Relaxed structures: ZrMo2O8

Biaxial strain was applied to ZrMo2O8 in the (001) plane. Positive strain is tensile. The atoms and the rest of the lattice relaxed, so that the only stress is the imposed one.

ZrMo2O8 (Pmn21), -1.6% biaxial strain in the (001) plane, relaxed in r2SCAN:
{"group": "Pmn2_1", "cell": {"a": 5.814, "b": 7.223, "c": 9.306}, "sites": [["Mo", "2a", 0, 0.0849, 0.3991], ["Mo", "2a", 0, 0.5424, 0.678], ["O", "2a", 0, 0.1251, 0.2109], ["O", "2a", 0, 0.2876, 0.4934], ["O", "2a", 0, 0.3418, 0.7946], ["O", "2a", 0, 0.7225, 0.7945], ["O", "4b", 0.243, 0.4215, 0.0753], ["O", "4b", 0.2444, 0.9509, 0.4488], ["Zr", "2a", 0, 0.2375, 0.0004]]}

ZrMo2O8 (Pmn21), -1.6% biaxial strain in the (001) plane, relaxed in PBEsol:
{"group": "Pmn2_1", "cell": {"a": 5.808, "b": 7.199, "c": 9.288}, "sites": [["Mo", "2a", 0, 0.086, 0.4], ["Mo", "2a", 0, 0.5399, 0.6761], ["O", "2a", 0, 0.1282, 0.2116], ["O", "2a", 0, 0.2886, 0.4967], ["O", "2a", 0, 0.3399, 0.7944], ["O", "2a", 0, 0.7206, 0.7935], ["O", "4b", 0.2421, 0.4219, 0.0741], ["O", "4b", 0.2449, 0.9516, 0.4493], ["Zr", "2a", 0, 0.2377, 0.0002]]}

ZrMo2O8 (Pmn21), -0.8% biaxial strain in the (001) plane, relaxed in r2SCAN:
{"group": "Pmn2_1", "cell": {"a": 5.861, "b": 7.282, "c": 9.249}, "sites": [["Mo", "2a", 0, 0.0816, 0.4005], ["Mo", "2a", 0, 0.5439, 0.6769], ["O", "2a", 0, 0.1264, 0.2117], ["O", "2a", 0, 0.2817, 0.4968], ["O", "2a", 0, 0.3455, 0.795], ["O", "2a", 0, 0.7229, 0.7936], ["O", "4b", 0.2439, 0.9482, 0.4482], ["O", "4b", 0.2443, 0.4207, 0.0739], ["Zr", "2a", 0, 0.2382, 0.0004]]}

ZrMo2O8 (Pmn21), -0.8% biaxial strain in the (001) plane, relaxed in PBEsol:
{"group": "Pmn2_1", "cell": {"a": 5.855, "b": 7.258, "c": 9.231}, "sites": [["Mo", "2a", 0, 0.0828, 0.4015], ["Mo", "2a", 0, 0.5414, 0.6751], ["O", "2a", 0, 0.129, 0.2124], ["O", "2a", 0, 0.2832, 0.4995], ["O", "2a", 0, 0.3434, 0.7947], ["O", "2a", 0, 0.7209, 0.7927], ["O", "4b", 0.2433, 0.4209, 0.0727], ["O", "4b", 0.2443, 0.9491, 0.4489], ["Zr", "2a", 0, 0.2382, 0.0002]]}

ZrMo2O8 (Pmn21), +0.8% biaxial strain in the (001) plane, relaxed in r2SCAN:
{"group": "Pmn2_1", "cell": {"a": 5.956, "b": 7.399, "c": 9.146}, "sites": [["Mo", "2a", 0, 0.0736, 0.4019], ["Mo", "2a", 0, 0.5493, 0.6766], ["O", "2a", 0, 0.1262, 0.2121], ["O", "2a", 0, 0.2687, 0.5012], ["O", "2a", 0, 0.3543, 0.7964], ["O", "2a", 0, 0.7265, 0.7932], ["O", "4b", 0.2427, 0.9417, 0.446], ["O", "4b", 0.2468, 0.4183, 0.0727], ["Zr", "2a", 0, 0.2396, 0.0003]]}

ZrMo2O8 (Pmn21), +0.8% biaxial strain in the (001) plane, relaxed in PBEsol:
{"group": "Pmn2_1", "cell": {"a": 5.949, "b": 7.375, "c": 9.125}, "sites": [["Mo", "2a", 0, 0.0754, 0.4032], ["Mo", "2a", 0, 0.5461, 0.6743], ["O", "2a", 0, 0.1285, 0.213], ["O", "2a", 0, 0.2715, 0.5034], ["O", "2a", 0, 0.3514, 0.7957], ["O", "2a", 0, 0.7232, 0.7924], ["O", "4b", 0.2431, 0.9433, 0.4473], ["O", "4b", 0.2459, 0.4182, 0.0712], ["Zr", "2a", 0, 0.2393, 0.0001]]}

ZrMo2O8 (Pmn21), +1.6% biaxial strain in the (001) plane, relaxed in r2SCAN:
{"group": "Pmn2_1", "cell": {"a": 6.003, "b": 7.458, "c": 9.103}, "sites": [["Mo", "2a", 0, 0.0682, 0.4014], ["Mo", "2a", 0, 0.5539, 0.6778], ["O", "2a", 0, 0.1248, 0.2113], ["O", "2a", 0, 0.2604, 0.5025], ["O", "2a", 0, 0.3602, 0.7976], ["O", "2a", 0, 0.7305, 0.7939], ["O", "4b", 0.2421, 0.9373, 0.4439], ["O", "4b", 0.2481, 0.4165, 0.0733], ["Zr", "2a", 0, 0.2405, 0.0002]]}

ZrMo2O8 (Pmn21), +1.6% biaxial strain in the (001) plane, relaxed in PBEsol:
{"group": "Pmn2_1", "cell": {"a": 5.996, "b": 7.434, "c": 9.081}, "sites": [["Mo", "2a", 0, 0.0702, 0.4028], ["Mo", "2a", 0, 0.5504, 0.6753], ["O", "2a", 0, 0.127, 0.2123], ["O", "2a", 0, 0.2638, 0.5045], ["O", "2a", 0, 0.3569, 0.7968], ["O", "2a", 0, 0.7268, 0.7931], ["O", "4b", 0.2425, 0.9392, 0.4455], ["O", "4b", 0.2472, 0.4165, 0.0717], ["Zr", "2a", 0, 0.24, 0]]}

ZrMo2O8 (Pmn21), +1.6% biaxial strain in the (001) plane, other dimensions held, relaxed in r2SCAN:
{"group": "Pmn2_1", "cell": {"a": 6.003, "b": 7.458, "c": 9.195}, "sites": [["Mo", "2a", 0, 0.0651, 0.3983], ["Mo", "2a", 0, 0.5566, 0.6806], ["O", "2a", 0, 0.1227, 0.2098], ["O", "2a", 0, 0.256, 0.4997], ["O", "2a", 0, 0.3641, 0.8005], ["O", "2a", 0, 0.735, 0.7938], ["O", "4b", 0.2421, 0.9341, 0.4413], ["O", "4b", 0.2485, 0.4162, 0.0763], ["Zr", "2a", 0, 0.2414, 0.0012]]}

ZrMo2O8 (Pmn21), +1.6% biaxial strain in the (001) plane, other dimensions held, relaxed in PBEsol:
{"group": "Pmn2_1", "cell": {"a": 5.996, "b": 7.434, "c": 9.175}, "sites": [["Mo", "2a", 0, 0.067, 0.3997], ["Mo", "2a", 0, 0.5532, 0.6783], ["O", "2a", 0, 0.1252, 0.2109], ["O", "2a", 0, 0.2589, 0.5019], ["O", "2a", 0, 0.3609, 0.7996], ["O", "2a", 0, 0.7314, 0.7929], ["O", "4b", 0.2425, 0.9358, 0.4428], ["O", "4b", 0.2476, 0.4164, 0.0746], ["Zr", "2a", 0, 0.2411, 0.0011]]}
